Relaxed structures: MgCdZn2O4

Hydrostatic pressure was applied to MgCdZn2O4. The atoms and the lattice relaxed at each pressure.

MgCdZn2O4 (P3m1), at 4 GPa, relaxed in LDA (VASP):
{"group": "P3m1", "cell": {"a": 3.238, "c": 10.662}, "sites": [["Cd", "1c", "2/3", "1/3", 0.5074], ["Mg", "1a", 0, 0, 0.2346], ["O", "1a", 0, 0, 0.4143], ["O", "1a", 0, 0, 0.946], ["O", "1c", "2/3", "1/3", 0.182], ["O", "1c", "2/3", "1/3", 0.71], ["Zn", "1a", 0, 0, 0.7647], ["Zn", "1c", "2/3", "1/3", 0.0017]]}

MgCdZn2O4 (P3m1), at 8 GPa, relaxed in LDA (VASP):
{"group": "P3m1", "cell": {"a": 3.207, "c": 10.604}, "sites": [["Cd", "1c", "2/3", "1/3", 0.5081], ["Mg", "1a", 0, 0, 0.2345], ["O", "1a", 0, 0, 0.4135], ["O", "1a", 0, 0, 0.9458], ["O", "1c", "2/3", "1/3", 0.1819], ["O", "1c", "2/3", "1/3", 0.71], ["Zn", "1a", 0, 0, 0.7649], ["Zn", "1c", "2/3", "1/3", 0.0019]]}

MgCdZn2O4 (P3m1), at 16 GPa, relaxed in LDA (VASP):
{"group": "P3m1", "cell": {"a": 3.151, "c": 10.522}, "sites": [["Cd", "1c", "2/3", "1/3", 0.5094], ["Mg", "1a", 0, 0, 0.2345], ["O", "1a", 0, 0, 0.4121], ["O", "1a", 0, 0, 0.9453], ["O", "1c", "2/3", "1/3", 0.1817], ["O", "1c", "2/3", "1/3", 0.7096], ["Zn", "1a", 0, 0, 0.7654], ["Zn", "1c", "2/3", "1/3", 0.0026]]}
